Computed properties of CoCuAs4 (P-1)

The starting structure is that of NiP2 (C2/c), with Ni replaced by equal parts of Co and Cu and P replaced by As in one ordered arrangement.

Method
The geometry is from PBE (GPAW, 650 eV cutoff) under symmetry constraints. Values from the machine-learned potential PET-OMat-S follow a separate relaxation.

Computing times, on virtual CPUs of a shared server
Method | k-points | One run
PBE (GPAW) | 12×8×7 | 2.2 min on 8 CPUs
PET-OMat-S | n/a | under 1 s on 1 CPU
One run is the wall time to compute the 6-atom cell from scratch, at fixed geometry with those k-points, plus any analysis of its bands, orbitals and charges, which differs between methods.

The density of states is a broadened average over interpolated bands, and can be 20% or more from the value at the Fermi level itself. The properties listed below are for a state with no moment on Co.

Structure
The crystal is triclinic (P-1). Its primitive cell in extended XYZ format, in Å:
6
Lattice="3.605 -0.0604 -0.0059 0.4659 5.1222 -0.5059 1.7222 1.5484 5.599" pbc="T T T"
Co 2.664 0.744 2.797
Cu 0.233 2.561 -0.253
As 2.64 1.913 4.815
As 4.867 4.418 3.046
As 0.926 2.192 2.041
As 3.153 4.697 0.272

Properties
Method | Formation energy (eV/atom) | Volume per atom (Å³) | Bulk modulus (GPa) | Density of states at E_F (states/eV per atom)
PBE | −0.067 | 17.74 | n/a | 0.27
PET-OMat-S | −0.050 | 17.73 | 90 | n/a

It has no band gap in PBE, and the states at the Fermi level are mainly Co d and As p.

Stability
At 0 K, PET-OMat-S finds no imaginary vibration in a supercell of 48 atoms.